Crystal record: ZrWMo2N4 (P3m1)

This crystal was derived from VWMo2N4 (P3m1; itself made from MoN by substitution) by replacing V by Zr.

Method
VASP relaxed the cell in PBE, with PBE PAW potentials (N, Zr_sv, Mo_sv, W_sv), a 520 eV cutoff, Gaussian smearing of 0.1 eV. A copy was also relaxed with the machine-learned potential MACE-MPA-0.

Computing times, on virtual CPUs of a shared server
Method | k-points | One run
PBE (VASP) | 14×14×3 | 2.5 min on 1 CPU
LAK (VASP) | 14×14×3 | 2.9 min on 4 CPUs
MACE-MPA-0 | n/a | under 1 s on 1 CPU
One run is the wall time to compute the 8-atom cell from scratch, at fixed geometry with those k-points, plus any analysis of its bands, orbitals and charges, which differs between methods.

The density of states is a broadened average over interpolated bands, and can be 20% or more from the value at the Fermi level itself.

Properties
Formation energy (eV/atom): PBE gives −0.640, MACE-MPA-0 gives −0.569
Volume per atom (Å³): PBE gives 10.64, MACE-MPA-0 gives 10.56
Bulk modulus (GPa): MACE-MPA-0 gives 353
Density of states at E_F (states/eV per atom): PBE gives 0.33

It has no band gap in PBE. Local-orbital PBE in the program SIESTA disagrees on the formation energy, giving −0.858 eV/atom.

Stability
At 0 K, MACE-MPA-0 finds it unstable, with imaginary vibration in a supercell of 32 atoms (down to 96i cm⁻¹).

Structure
The crystal is trigonal (P3m1). Its primitive cell in JSON:
{"lattice_angstrom": [[1.4498, -2.5111, 0.0], [-2.8996, 0.0, 0.0], [0.0, 0.0, -11.6904]], "species": ["N", "N", "N", "N", "Zr", "Mo", "Mo", "W"], "fractional": [[0.3333, 0.6667, 0.6251], [0.6667, 0.3333, 0.3721], [0.6667, 0.3333, 0.1438], [0.3333, 0.6667, 0.8569], [0.0, 0.0, 0.9988], [0.0, 0.0, 0.7437], [0.0, 0.0, 0.5027], [0.0, 0.0, 0.2569]]}